Crystal record: Pb7Si4C3 (R3m)

Pb7Si4C3 was modelled from Ge7Si4C3 (R3m; itself made from Ge by substitution) by replacing Ge by Pb.

The geometry is from r2SCAN (VASP, 520 eV cutoff) under symmetry constraints. Values from PBEsol (VASP) and the machine-learned potential PET-OMat-S follow a separate relaxation.

Computing times, on virtual CPUs of a shared Intel Xeon server
Method | k-points | One run
r2SCAN (VASP) | 9×9×9 | 7.4 min on 16 CPUs
PBEsol (VASP) | 9×9×9 | 3.7 min on 16 CPUs
PET-OMat-S | n/a | under 1 s on 1 CPU
One run is the wall time to compute the 14-atom cell from scratch, at fixed geometry with those k-points, plus any analysis of its bands, orbitals and charges, which differs between methods.

An atom moved by 1.5 Å as the cell relaxed, so its bonds may not be those that it was built with. The cell's proportions changed by 33% as it relaxed. A machine-learned potential finds that this structure, once disturbed, distorts and gains at least 52 meV per atom. The formation energy's elemental references include diamond-cubic C. The density of states is a broadened average over interpolated bands, and can be 20% or more from the value at the Fermi level itself.

The crystal is trigonal (R3m). Its primitive cell in fractional coordinates:
a, b, c = 3.709, 3.709, 29.038 Å; α, β, γ = 93.66°, 93.66°, 60°
C 0.3341 0.3341 0.0024
C 0.4427 0.4427 0.3281
C 0.7402 0.7402 0.2206
Si 0.3133 0.3133 0.9398
Si 0.8909 0.8909 0.6727
Si 0.7189 0.7189 0.1566
Si 0.0421 0.0421 0.1263
Pb 0.0111 0.0111 0.0334
Pb 0.6262 0.6262 0.8785
Pb 0.5788 0.5788 0.7364
Pb 0.859 0.859 0.5771
Pb 0.1558 0.1558 0.4673
Pb 0.1199 0.1199 0.3597
Pb 0.417 0.417 0.2511

At 0 K, PET-OMat-S finds a vibration that is very soft or unstable. In r2SCAN it is unstable against its elements.

Method | Formation energy (eV/atom) | Volume per atom (Å³) | Density of states within 0.4 eV of E_F (states/eV per atom)
r2SCAN | 0.698 | 24.65 | 0.29
PBEsol | 0.742 | 23.69 | 0.32
PET-OMat-S | 0.717 | 24.87 | n/a

It has no band gap in r2SCAN, and the states at the Fermi level are mainly Pb p and Si p.